Crystal record: Pb2SSe (P-1)

Pb2SSe was derived from Pb2SSe (C2/m; itself made from PbS by substitution) by rearranging the S and Se atoms into a pattern of space group P-1.

VASP relaxed the cell in LDA, with PBE PAW potentials (S, Se, Pb_d), a 450 eV cutoff, Gaussian smearing of 0.02 eV. That geometry also served for the hybrid PBEsol0 (VASP).

Computing times, on virtual CPUs of a shared server
Method | k-points | One run
LDA (VASP) | 4×4×4 | 2.9 min on 8 CPUs
LAK (VASP) | 4×4×4 | 5.5 min on 16 CPUs
PBEsol0 (VASP) | 2×2×2 | 11 min on 2 CPUs
One run is the wall time to compute the 16-atom cell from scratch, at fixed geometry with those k-points, plus any analysis of its bands, orbitals and charges, which differs between methods.

Spin-orbit coupling is left out of the properties listed below, though the crystal holds Pb. The formation energy's elemental references include the S8 molecule.

Band gap (eV): LDA gives 0.00, PBEsol0 gives 1.15
Formation energy (eV/atom): LDA gives −0.566
Volume per atom (Å³): LDA gives 26.35

It has no band gap in LDA. The machine-learned potential PET-OMat-S disagrees on the volume per atom, giving 28.54 Å³.

The measured band gap is 0.325 eV at 300 K (quoted by Dudarev, 2023; on samples of about this composition whose sites are disordered), while PBEsol0 gives 1.15 eV.

At 0 K, the machine-learned potential PET-OMat-S finds a vibration that is very soft or unstable. In LDA another ordering, of space group C2/m, lies 4 meV/atom lower.

The crystal is triclinic (P-1). Its primitive cell in POSCAR format:
Pb2SSe
1.0
-6.9811 -2.103 -0.006
1.2715 4.2078 -7.1747
1.2716 -4.2077 -7.174
S Se Pb
4 4 8
Direct
0.2427 0.4978 0.3765
0.2427 0.9978 0.8765
0.75 0.4998 0.6249
0.7353 0.4958 0.128
0.7503 0.0002 0.1249
0.2427 0.4978 0.8765
0.2427 0.9978 0.3765
0.735 0.9954 0.628
0.4871 0.7451 0.0081
0.4908 0.2545 0.5027
0.498 0.2508 0.9953
0.495 0.7405 0.4999
0.9946 0.7411 0.2502
0.9982 0.2505 0.7448
0.9873 0.7448 0.7576
0.9904 0.255 0.253